Crystal record: AgMn2TlO4 (P63/mmc)

The starting structure is that of AgCoO2 (P63/mmc), with Co replaced by Mn, and the Ag on one of its sites replaced by Tl.

VASP relaxed the atoms and the lattice in PBE+U, with PBE PAW potentials (O, Mn_pv, Ag, Tl_d), a 520 eV cutoff, Gaussian smearing of 0.05 eV, U = 3.9 eV on Mn d and 9×9×1 k-points along the computed cell's own vectors. r2SCAN was run once at that geometry, with no U, from the same starting spins. The spins are collinear and spin–orbit coupling is left out, so no moment has an orbital part. An atom's moment is the part within a sphere round it, so the atoms' moments needn't add up to the cell's. In a test, such moments on V to Ni lay typically 0.2 to 0.4 μB from measured ordered moments. In a test, a search of spin orders like the one below ended with antiparallel spins for three in four known antiferromagnets, and with parallel ones for seven in eight ferromagnets.

Computing times, on virtual CPUs of a shared server
Method | k-points | Work | Runs | Total CPU time
PBE+U (VASP) | 9×9×1 | 1 cell of 16 atoms, relaxed | 5 | 96 min
r2SCAN (VASP) | 9×9×1 | 1 cell of 16 atoms, fixed geometry | 1 | 26 min
A total includes any relaxation, mostly from another method's geometry, and further runs for band edges, spin states, other properties or references, whose cells and meshes can differ.

A machine-learned potential finds that the relaxed structure, once disturbed, distorts and gains about 82 meV per atom or more. In a metal, r2SCAN tends to overstate moments. The PBE+U formation energy is against the pure elements, each relaxed by the same method but with no U on Mn. It includes the fitted corrections of Wang et al. (2021) that the Materials Project uses: −0.687 eV for each O and −1.668 eV for each Mn. In a test on known compounds, such values lay typically 0.05 eV per atom from measured enthalpies, and over 0.18 in one case of ten. It doesn't show whether the crystal is stable against other compounds.

The crystal is hexagonal, P63/mmc (No. 194), with a = 3.132 Å, c = 26.535 Å. These and the sites are of the conventional cell, and the computed one has 16 atoms.

Element | Site | Position | Spin moment in PBE+U (μB) | Spin moment in r2SCAN (μB)
O | 4e | 0, 0, 0.0966 | −0.16 | −0.07
O | 4f | 2/3, 1/3, 0.1711 | −0.13 | −0.05
Mn | 4f | 1/3, 2/3, 0.1331 | 4.03 | 3.80
Ag | 2d | 2/3, 1/3, 1/4 | −0.01 | 0.02
Tl | 2a | 0, 0, 0 | 0.01 | 0.02

Property | Method and value
Net spin moment of the 16-atom cell | PBE+U gives 15.41 μB, r2SCAN gives 15.41 μB
Formation energy | PBE+U gives −1.415 eV/atom
Volume | PBE+U gives 14.09 Å³ per atom

In PBE+U the state given has parallel spins, and no gap or one of under 0.1 eV. Its spins started with sizes of 5 μB on Mn. The crystal was first relaxed from a start with parallel spins, and one other pattern of signs was then tried at that geometry. The first state is the one given. The other had antiparallel spins that cancel, and lay 21 meV per atom of Mn above it. An order that wasn't tried may lie lower. The relaxation kept the symmetry of the atoms and their starting spins. Any distortions of under 0.02 Å were then averaged out.